Relaxed structures: SrMgI4

In SrMgI4, every I atom was replaced by Cl or Br. Each began in the structure of SrMgI4, and the atoms and the lattice relaxed within its symmetry.

SrMgI4 (R-3m), unstable to distortion according to a learned potential, relaxed in PBE (VASP):
{"group": "R-3m", "cell": {"a": 5.982, "c": 23.274}, "sites": [["I", "6c", 0, 0, 0.1393], ["I", "6c", 0, 0, 0.3791], ["Mg", "3b", 0, 0, 0.5], ["Sr", "3a", 0, 0, 0]]}
